Relaxed structures: Ga5Al3N8

The amount of O in Ga5Al3N8 was varied, by putting it in place of one N atom (site 3 of 8) in cells of 48 and 16 atoms. In each cell the atoms and the lattice relaxed.

O substituting for N (site 3 of 8) in Ga5Al3N8 (R3m), 4.17% O, spin-polarized, relaxed in r2SCAN:
48
Lattice="4.7275 -2.7294 0.0021 0.0011 5.4606 -0.001 -1.569 0.9058 20.6006" pbc="T T T"
N 1.575 -0.909 0.66
N 0 1.82 0.659
N 3.152 1.821 0.66
Ga 1.578 -0.911 2.593
Ga 0.001 1.822 2.593
Ga 3.151 1.819 2.594
N 3.16 -1.824 3.284
N 1.57 0.905 3.284
N 0.002 3.648 3.283
Ga 3.101 -1.791 5.201
Ga 1.632 0.941 5.201
Ga 0.002 3.577 5.2
N 3.154 -0.002 5.924
N 1.58 2.731 5.923
O 0.004 -0.002 5.962
Al 3.155 -0.001 7.822
Al 1.579 2.729 7.821
Al 0.004 -0.002 7.85
N 1.575 -0.909 8.402
N 0.003 1.813 8.4
N 3.16 1.822 8.401
Al 1.58 -0.912 10.317
Al 0.004 1.818 10.315
Al 3.156 1.819 10.316
N 3.155 -1.822 10.913
N 1.581 0.908 10.912
N 0.005 3.638 10.911
Al 3.156 -1.822 12.817
Al 1.58 0.908 12.816
Al 0.005 3.638 12.815
N 0.004 -0.002 13.405
N 3.156 -0.002 13.406
N 1.581 2.728 13.405
Ga 0.005 -0.003 15.368
Ga 3.157 -0.002 15.369
Ga 1.581 2.728 15.368
N 1.581 -0.913 16.034
N 0.005 1.817 16.033
N 3.157 1.818 16.034
Ga 1.581 -0.913 17.979
Ga 0.006 1.817 17.978
Ga 3.158 1.817 17.979
N 3.157 -1.823 18.646
N 1.582 0.907 18.645
N 0.007 3.637 18.644
Ga 3.158 -1.823 20.586
Ga 1.582 0.907 20.586
Ga 0.007 3.637 20.585

O substituting for N (site 3 of 8) in Ga5Al3N8 (R3m), 4.17% O, spin-polarized, relaxed in PBEsol:
48
Lattice="4.7311 -2.7315 0.0022 0.0012 5.4651 -0.0011 -1.5698 0.9063 20.6059" pbc="T T T"
N 1.577 -0.91 0.66
N 0 1.822 0.659
N 3.154 1.822 0.66
Ga 1.58 -0.912 2.593
Ga 0.001 1.824 2.592
Ga 3.154 1.821 2.593
N 3.162 -1.826 3.282
N 1.571 0.906 3.282
N 0.002 3.652 3.281
Ga 3.103 -1.792 5.2
Ga 1.634 0.942 5.201
Ga 0.002 3.579 5.199
N 3.156 -0.002 5.921
N 1.581 2.733 5.92
O 0.003 -0.002 5.953
Al 3.157 -0.001 7.825
Al 1.581 2.731 7.824
Al 0.004 -0.002 7.852
N 1.577 -0.91 8.401
N 0.003 1.815 8.399
N 3.162 1.823 8.4
Al 1.581 -0.913 10.32
Al 0.004 1.819 10.319
Al 3.159 1.82 10.32
N 3.158 -1.823 10.916
N 1.582 0.909 10.915
N 0.005 3.64 10.914
Al 3.158 -1.824 12.822
Al 1.582 0.909 12.821
Al 0.005 3.641 12.82
N 0.005 -0.003 13.413
N 3.159 -0.002 13.414
N 1.582 2.73 13.413
Ga 0.005 -0.003 15.374
Ga 3.16 -0.002 15.375
Ga 1.583 2.73 15.374
N 1.582 -0.914 16.041
N 0.006 1.818 16.04
N 3.16 1.819 16.041
Ga 1.583 -0.914 17.985
Ga 0.007 1.818 17.984
Ga 3.161 1.819 17.985
N 3.16 -1.825 18.652
N 1.584 0.908 18.651
N 0.007 3.64 18.65
Ga 3.161 -1.825 20.592
Ga 1.584 0.907 20.591
Ga 0.007 3.64 20.59

O substituting for N (site 3 of 8) in Ga5Al3N8 (R3m), 12.5% O, relaxed in r2SCAN:
16
Lattice="-3.1505 0 0 1.5752 -2.7284 0 1.5752 0.9095 20.8673" pbc="T T T"
N -1.575 -0.909 0.577
Ga -1.575 -0.909 2.531
N 0 -1.819 3.18
Ga 0 -1.819 5.179
O 0 0 6.201
Al 0 0 8.024
N -1.575 -0.909 8.604
Al 1.575 -0.909 10.514
N 0 -1.819 11.113
Al 0 -1.819 13.018
N 0 0 13.604
Ga 0 0 15.572
N 1.575 -0.909 16.229
Ga 1.575 -0.909 18.183
N 0 -1.819 18.836
Ga 0 -1.819 20.79

O substituting for N (site 3 of 8) in Ga5Al3N8 (R3m), 12.5% O, relaxed in PBEsol:
16
Lattice="-3.1574 0 0 1.5787 -2.7344 0 1.5787 0.9115 20.8107" pbc="T T T"
N -1.579 -0.911 0.593
Ga -1.579 -0.911 2.541
N 0 -1.823 3.195
Ga 0 -1.823 5.176
O 0 0 6.143
Al 0 0 7.989
N -1.579 -0.911 8.559
Al 1.579 -0.911 10.475
N 0 -1.823 11.07
Al 0 -1.823 12.979
N 0 0 13.566
Ga 0 0 15.532
N 1.579 -0.911 16.189
Ga 1.579 -0.911 18.141
N 0 -1.823 18.796
Ga 0 -1.823 20.746
